Monoclinic HfTi3Ga2Si4 from first principles

This crystal was derived from Hf2AlSi2 (Immm) by replacing Al by Ga, then replacing 75% of the Hf by Ti in an ordered pattern.

Structure relaxed by r2SCAN in the program VASP. Relaxed separately: PBEsol (VASP), the machine-learned potential PET-MAD-S 1.6 and BEEF-vdW (VASP).

Computing times, on virtual CPUs of a shared AMD EPYC server
Method | k-points | One run
r2SCAN (VASP) | 7×7×7 | 3.8 min on 6 CPUs
PBEsol (VASP) | 7×7×7 | 3.5 min on 2 CPUs
BEEF-vdW (VASP) | 7×7×7 | 2.1 min on 4 CPUs
PET-MAD-S 1.6 | n/a | under 1 s on 1 CPU
One run is the wall time to compute the 10-atom cell from scratch, at fixed geometry with those k-points, plus any analysis of its bands, orbitals and charges, which differs between methods.

BEEF-vdW is a GGA with nonlocal correlation for dispersion forces, fitted with surface chemistry in mind. The density of states is a broadened average over interpolated bands, and can be 20% or more from the value at the Fermi level itself.

The crystal is monoclinic (Cm). Its primitive cell in extended XYZ format, in Å:
10
Lattice="-1.8575 2.8156 -3.6933 -1.8575 -2.8156 -3.6933 -5.5707 -2.8156 3.6924" pbc="T T T"
Ga -7.414 -2.816 -3.665
Ga -3.727 -2.816 -3.645
Si -1.883 -1.155 -3.688
Si -5.548 -1.162 -3.727
Si -1.883 1.155 -3.688
Si -3.69 -1.653 -0.034
Ti -3.711 0 -5.279
Ti -5.576 -2.816 -1.582
Ti -3.719 0 -2.119
Hf -5.564 -2.816 1.571

Formation energy (eV/atom): r2SCAN gives −0.533, PBEsol gives −0.589, PET-MAD-S 1.6 gives −0.528, BEEF-vdW gives −0.481
Volume per atom (Å³): r2SCAN gives 15.45, PBEsol gives 15.24, PET-MAD-S 1.6 gives 15.56, BEEF-vdW gives 15.67
Density of states within 0.4 eV of E_F (states/eV per atom): r2SCAN gives 0.48, PBEsol gives 0.51, BEEF-vdW gives 0.53

It has no band gap in r2SCAN, and the states at the Fermi level are mainly Ti d.

At 0 K, PET-MAD-S 1.6 finds it unstable, with imaginary vibration at the zone centre (down to 80i cm⁻¹). Its r2SCAN energy of mixing from Hf2GaSi2 and Ti2GaSi2 in the Immm structure is +10 meV/atom.